Relaxed structures: Pd7In

The outermost plane of In on both faces of a (100) film of Pd7In was replaced by Mg, Al or Cd. The film has 32 atoms in its cell. They relaxed, at the in-plane lattice that an earlier step gave it.

A (100) film of Pd7In, about 8 Å thick, relaxed in PBEsol:
32
Lattice="15.7071 0 0 0 3.9168 0 0 0 18.8709" pbc="T T F"
In 0 1.958 6.414
Pd 5.85 0 6.541
Pd 9.857 0 6.541
Pd 7.854 1.958 6.496
Pd 1.97 0 6.563
Pd 13.737 0 6.563
Pd 3.937 1.958 6.596
Pd 11.77 1.958 6.596
In 7.854 0 8.406
Pd 0 0 8.461
Pd 3.916 0 8.488
Pd 11.791 0 8.488
Pd 1.947 1.958 8.455
Pd 5.885 1.958 8.463
Pd 9.822 1.958 8.463
Pd 13.76 1.958 8.455
Pd 1.969 0 10.408
Pd 5.907 0 10.416
Pd 9.8 0 10.416
Pd 13.738 0 10.408
Pd 3.937 1.958 10.383
Pd 7.854 1.958 10.41
Pd 11.77 1.958 10.383
In 0 1.958 10.465
Pd 3.916 0 12.275
Pd 11.791 0 12.275
Pd 2.004 1.958 12.329
Pd 5.884 1.958 12.308
Pd 9.824 1.958 12.308
Pd 13.703 1.958 12.329
Pd 0 0 12.375
In 7.854 0 12.457

A (100) film of Pd7In, about 8 Å thick, with Mg for the outermost In, relaxed in PBEsol:
32
Lattice="15.7071 0 0 0 3.9168 0 0 0 19.043" pbc="T T F"
Mg 0 1.958 6.509
Pd 2.091 0 6.625
Pd 13.616 0 6.625
Pd 5.902 0 6.682
Pd 9.805 0 6.682
Pd 4.014 1.958 6.703
Pd 7.854 1.958 6.661
Pd 11.693 1.958 6.703
Pd 0 0 8.387
Pd 1.949 1.958 8.459
Pd 13.758 1.958 8.459
Pd 3.956 0 8.589
In 7.854 0 8.612
Pd 11.751 0 8.589
Pd 5.915 1.958 8.632
Pd 9.792 1.958 8.632
Pd 1.939 0 10.411
Pd 13.768 0 10.411
In 0 1.958 10.431
Pd 3.897 1.958 10.454
Pd 11.81 1.958 10.454
Pd 5.904 0 10.584
Pd 9.803 0 10.584
Pd 7.854 1.958 10.656
Pd 3.839 0 12.34
Pd 11.868 0 12.34
Pd 0 0 12.382
Pd 1.951 1.958 12.361
Pd 5.763 1.958 12.418
Pd 9.944 1.958 12.418
Pd 13.756 1.958 12.361
Mg 7.854 0 12.534

A (100) film of Pd7In, about 8 Å thick, with Al for the outermost In, relaxed in PBEsol:
32
Lattice="15.7071 0 0 0 3.9168 0 0 0 19.043" pbc="T T F"
Pd 5.746 0 6.548
Pd 9.961 0 6.548
Pd 7.854 1.958 6.467
Pd 1.712 0 6.723
Pd 13.995 0 6.723
Pd 3.785 1.958 6.681
Pd 11.922 1.958 6.681
Al 0 1.958 6.964
In 7.854 0 8.302
Pd 5.827 1.958 8.424
Pd 9.881 1.958 8.424
Pd 3.847 0 8.552
Pd 11.86 0 8.552
Pd 1.914 1.958 8.652
Pd 13.793 1.958 8.652
Pd 0 0 8.782
Pd 7.854 1.958 10.261
Pd 5.94 0 10.391
Pd 9.768 0 10.391
Pd 4.007 1.958 10.491
Pd 11.701 1.958 10.491
Pd 2.027 0 10.619
Pd 13.68 0 10.619
In 0 1.958 10.741
Al 7.854 0 12.079
Pd 6.141 1.958 12.32
Pd 9.566 1.958 12.32
Pd 4.068 0 12.362
Pd 11.639 0 12.362
Pd 2.107 1.958 12.495
Pd 13.6 1.958 12.495
Pd 0 0 12.576

A (100) film of Pd7In, about 8 Å thick, with Cd for the outermost In, relaxed in PBEsol:
32
Lattice="15.7071 0 0 0 3.9168 0 0 0 19.043" pbc="T T F"
Cd 0 1.958 6.417
Pd 2.056 0 6.634
Pd 13.651 0 6.634
Pd 7.854 1.958 6.635
Pd 5.884 0 6.664
Pd 9.823 0 6.664
Pd 3.988 1.958 6.697
Pd 11.719 1.958 6.697
Pd 0 0 8.451
Pd 1.952 1.958 8.494
Pd 13.755 1.958 8.494
Pd 3.942 0 8.584
In 7.854 0 8.575
Pd 11.765 0 8.584
Pd 5.903 1.958 8.6
Pd 9.804 1.958 8.6
Pd 1.951 0 10.443
Pd 13.756 0 10.443
Pd 5.902 0 10.549
Pd 9.805 0 10.549
In 0 1.958 10.468
Pd 3.912 1.958 10.459
Pd 11.795 1.958 10.459
Pd 7.854 1.958 10.592
Pd 3.865 0 12.346
Pd 11.842 0 12.346
Pd 0 0 12.408
Pd 1.97 1.958 12.379
Pd 5.797 1.958 12.409
Pd 9.91 1.958 12.409
Pd 13.737 1.958 12.379
Cd 7.854 0 12.626
